Relaxed structures: MgSiP2

In MgSiP2, one Mg atom in 10 was replaced by Zr, Ru or Hf. All runs used one cell of 40 atoms, in which the atoms and the lattice relaxed.

Zr substituting for Mg in MgSiP2 (I-42d), 1 in 10, spin-polarized, relaxed in r2SCAN (VASP):
{"group": "I-4", "cell": {"a": 12.797, "c": 10.216}, "sites": [["Mg", "2d", 0, 0.5, 0.75], ["Mg", "8g", 0.0996, 0.1998, 0.2508], ["Mg", "8g", 0.1008, 0.7002, 0.4992], ["P", "8g", 0.0333, 0.3585, 0.1263], ["P", "8g", 0.0415, 0.8302, 0.8746], ["P", "8g", 0.059, 0.8675, 0.375], ["P", "8g", 0.0663, 0.342, 0.6231], ["P", "8g", 0.2333, 0.7586, 0.1259], ["Si", "2b", 0, 0, 0.5], ["Si", "2c", 0, 0.5, 0.25], ["Si", "8g", 0.1003, 0.2014, 0.7481], ["Si", "8g", 0.1003, 0.6984, 0.0025], ["Zr", "2a", 0, 0, 0]]}

Zr substituting for Mg in MgSiP2 (I-42d), 1 in 10, spin-polarized, relaxed in PBEsol (VASP):
{"group": "I-4", "cell": {"a": 12.823, "c": 10.121}, "sites": [["Mg", "2c", 0, 0.5, 0.25], ["Mg", "8g", 0.0993, 0.8006, 0.7495], ["Mg", "8g", 0.1002, 0.2999, 0.9994], ["P", "8g", 0.0335, 0.6415, 0.6262], ["P", "8g", 0.0405, 0.1687, 0.3766], ["P", "8g", 0.0586, 0.1327, 0.875], ["P", "8g", 0.0666, 0.658, 0.1236], ["P", "8g", 0.2339, 0.2417, 0.6265], ["Si", "2a", 0, 0, 0], ["Si", "2d", 0, 0.5, 0.75], ["Si", "8g", 0.1006, 0.799, 0.2481], ["Si", "8g", 0.1006, 0.3015, 0.5033], ["Zr", "2b", 0, 0, 0.5]]}

Zr substituting for Mg in MgSiP2 (I-42d), 1 in 10, spin-polarized, relaxed in SOGGA (VASP):
{"group": "I-4", "cell": {"a": 12.852, "c": 9.976}, "sites": [["Mg", "2d", 0, 0.5, 0.75], ["Mg", "8g", 0.0994, 0.1992, 0.2492], ["Mg", "8g", 0.1002, 0.7002, 0.4989], ["P", "8g", 0.0332, 0.3585, 0.1264], ["P", "8g", 0.0403, 0.8309, 0.8769], ["P", "8g", 0.0586, 0.8677, 0.3746], ["P", "8g", 0.0667, 0.3419, 0.6235], ["P", "8g", 0.2338, 0.7585, 0.1265], ["Si", "2b", 0, 0, 0.5], ["Si", "2c", 0, 0.5, 0.25], ["Si", "8g", 0.1005, 0.201, 0.7483], ["Si", "8g", 0.1008, 0.6984, 0.0035], ["Zr", "2a", 0, 0, 0]]}

Ru substituting for Mg in MgSiP2 (I-42d), 1 in 10, spin-polarized, relaxed in r2SCAN (VASP):
{"group": "I-4", "cell": {"a": 12.684, "c": 10.2}, "sites": [["Mg", "2d", 0, 0.5, 0.75], ["Mg", "8g", 0.0968, 0.1965, 0.2417], ["Mg", "8g", 0.0985, 0.6996, 0.5015], ["P", "8g", 0.0325, 0.3593, 0.1233], ["P", "8g", 0.037, 0.842, 0.89], ["P", "8g", 0.0581, 0.8662, 0.3752], ["P", "8g", 0.0684, 0.3409, 0.6293], ["P", "8g", 0.2354, 0.7552, 0.1279], ["Ru", "2a", 0, 0, 0], ["Si", "2b", 0, 0, 0.5], ["Si", "2c", 0, 0.5, 0.25], ["Si", "8g", 0.101, 0.1978, 0.7537], ["Si", "8g", 0.1018, 0.7002, 0.0011]]}

Ru substituting for Mg in MgSiP2 (I-42d), 1 in 10, spin-polarized, relaxed in PBEsol (VASP):
{"group": "I-4", "cell": {"a": 12.682, "c": 10.159}, "sites": [["Mg", "2d", 0, 0.5, 0.75], ["Mg", "8g", 0.096, 0.1958, 0.24], ["Mg", "8g", 0.0979, 0.6991, 0.5028], ["P", "8g", 0.0327, 0.3593, 0.1227], ["P", "8g", 0.0355, 0.8441, 0.8919], ["P", "8g", 0.0579, 0.8655, 0.376], ["P", "8g", 0.0692, 0.3412, 0.6303], ["P", "8g", 0.2359, 0.7547, 0.1285], ["Ru", "2a", 0, 0, 0], ["Si", "2b", 0, 0, 0.5], ["Si", "2c", 0, 0.5, 0.25], ["Si", "8g", 0.1014, 0.1971, 0.7537], ["Si", "8g", 0.102, 0.7009, 0.001]]}

Ru substituting for Mg in MgSiP2 (I-42d), 1 in 10, spin-polarized, relaxed in SOGGA (VASP):
{"group": "I-4", "cell": {"a": 12.687, "c": 10.06}, "sites": [["Mg", "2d", 0, 0.5, 0.75], ["Mg", "8g", 0.0958, 0.1954, 0.2386], ["Mg", "8g", 0.0978, 0.6991, 0.5033], ["P", "8g", 0.0325, 0.3596, 0.1222], ["P", "8g", 0.0348, 0.8439, 0.8927], ["P", "8g", 0.0578, 0.8655, 0.3761], ["P", "8g", 0.0696, 0.341, 0.631], ["P", "8g", 0.2357, 0.7543, 0.1288], ["Ru", "2a", 0, 0, 0], ["Si", "2b", 0, 0, 0.5], ["Si", "2c", 0, 0.5, 0.25], ["Si", "8g", 0.1017, 0.1969, 0.7539], ["Si", "8g", 0.102, 0.7009, 0.0007]]}

Hf substituting for Mg in MgSiP2 (I-42d), 1 in 10, spin-polarized, relaxed in r2SCAN (VASP) (doubtful: two programs disagree under PBEsol):
{"group": "I-4", "cell": {"a": 12.768, "c": 10.237}, "sites": [["Hf", "2b", 0, 0, 0.5], ["Mg", "2c", 0, 0.5, 0.25], ["Mg", "8g", 0.0991, 0.8006, 0.7496], ["Mg", "8g", 0.1002, 0.3002, 0], ["P", "8g", 0.0334, 0.6414, 0.6261], ["P", "8g", 0.0403, 0.1675, 0.3776], ["P", "8g", 0.0586, 0.133, 0.8755], ["P", "8g", 0.0669, 0.658, 0.1241], ["P", "8g", 0.2338, 0.2417, 0.6266], ["Si", "2a", 0, 0, 0], ["Si", "2d", 0, 0.5, 0.75], ["Si", "8g", 0.1006, 0.7995, 0.2482], ["Si", "8g", 0.1007, 0.3014, 0.5031]]}

Hf substituting for Mg in MgSiP2 (I-42d), 1 in 10, spin-polarized, relaxed in PBEsol (VASP) (doubtful: two programs disagree under PBEsol):
{"group": "I-4", "cell": {"a": 12.803, "c": 10.131}, "sites": [["Hf", "2a", 0, 0, 0], ["Mg", "2d", 0, 0.5, 0.75], ["Mg", "8g", 0.0988, 0.199, 0.2479], ["Mg", "8g", 0.0999, 0.6999, 0.4999], ["P", "8g", 0.0335, 0.3587, 0.1259], ["P", "8g", 0.0396, 0.8327, 0.8793], ["P", "8g", 0.0581, 0.8669, 0.3752], ["P", "8g", 0.0668, 0.3417, 0.6247], ["P", "8g", 0.2344, 0.7579, 0.1271], ["Si", "2b", 0, 0, 0.5], ["Si", "2c", 0, 0.5, 0.25], ["Si", "8g", 0.1009, 0.2, 0.7485], ["Si", "8g", 0.1011, 0.6982, 0.0037]]}

Hf substituting for Mg in MgSiP2 (I-42d), 1 in 10, spin-polarized, relaxed in SOGGA (VASP):
{"group": "I-4", "cell": {"a": 12.85, "c": 9.945}, "sites": [["Hf", "2b", 0, 0, 0.5], ["Mg", "2c", 0, 0.5, 0.25], ["Mg", "8g", 0.099, 0.8009, 0.7473], ["Mg", "8g", 0.0996, 0.2999, 0], ["P", "8g", 0.0332, 0.641, 0.6258], ["P", "8g", 0.0396, 0.1679, 0.3795], ["P", "8g", 0.0577, 0.1328, 0.8748], ["P", "8g", 0.067, 0.6588, 0.1253], ["P", "8g", 0.234, 0.242, 0.627], ["Si", "2a", 0, 0, 0], ["Si", "2d", 0, 0.5, 0.75], ["Si", "8g", 0.1009, 0.8006, 0.2488], ["Si", "8g", 0.1011, 0.3021, 0.5037]]}
